Relaxed structures: Be12Ti

In Be12Ti, every Ti atom was replaced by Zr or Ta. Each began in the structure of Be12Ti, and the atoms and the lattice relaxed within its symmetry.

Be12Ti (I4/mmm), relaxed in PBEsol (GPAW) (doubtful: the k-mesh, or the interpolation on it, may be too coarse):
{"group": "I4/mmm", "cell": {"a": 7.315, "c": 4.165}, "sites": [["Be", "8f", 0.25, 0.25, 0.25], ["Be", "8i", 0, 0.3507, 0], ["Be", "8j", 0, 0.2165, 0.5], ["Ti", "2a", 0, 0, 0]]}
